WNbSi4 (Cmme)

This crystal was modelled from WMoSi4 (Cmme; itself made from WSi2 by substitution) by replacing Mo by Nb.

Method
r2SCAN: meta-GGA DFT (VASP), gave the structure
PBEsol: plane-wave DFT (Quantum ESPRESSO), relaxed for itself
PET-OMAD-S: machine-learned potential, relaxed for itself

Computing times, on virtual CPUs of a shared server
Method | k-points | One run
r2SCAN (VASP) | 8×8×3 | not given
r2SCAN (GPAW) | 8×8×3 | 4 min on 8 CPUs
PBEsol (Quantum ESPRESSO) | 8×8×3 | not given
SCAN (VASP) | 8×8×3 | not given
PET-OMAD-S | n/a | under 1 s on 1 CPU
One run is the wall time to compute the 12-atom cell from scratch, at fixed geometry with those k-points, plus any analysis of its bands, orbitals and charges, which differs between methods.

The density of states is a broadened average over interpolated bands, and can be 20% or more from the value at the Fermi level itself.

Structure
data_WNbSi4
_symmetry_space_group_name_H-M 'Cmme'
_symmetry_Int_Tables_number 67
_cell_length_a 4.59
_cell_length_b 7.983
_cell_length_c 9.162
_cell_angle_alpha 90
_cell_angle_beta 90
_cell_angle_gamma 90
loop_
_atom_site_label
_atom_site_fract_x
_atom_site_fract_y
_atom_site_fract_z
Si1 0 0.0836 0.6237
Si2 0 0.0834 0.1267
Nb1 0 0.75 0.1261
W1 0 0.25 0.377

Properties
Formation energy (eV/atom): r2SCAN gives −0.368, PBEsol gives −0.512, PET-OMAD-S gives −0.504
Volume per atom (Å³): r2SCAN gives 13.99, PBEsol gives 13.87, PET-OMAD-S gives 13.88
Bulk modulus (GPa): PET-OMAD-S gives 185
Density of states within 0.4 eV of E_F (states/eV per atom): r2SCAN gives 0.24, PBEsol gives 0.25

It has no band gap in r2SCAN, and the states at the Fermi level are mainly Nb d and W d.

Stability
At 0 K, PET-OMAD-S finds no imaginary vibration in a supercell of 48 atoms.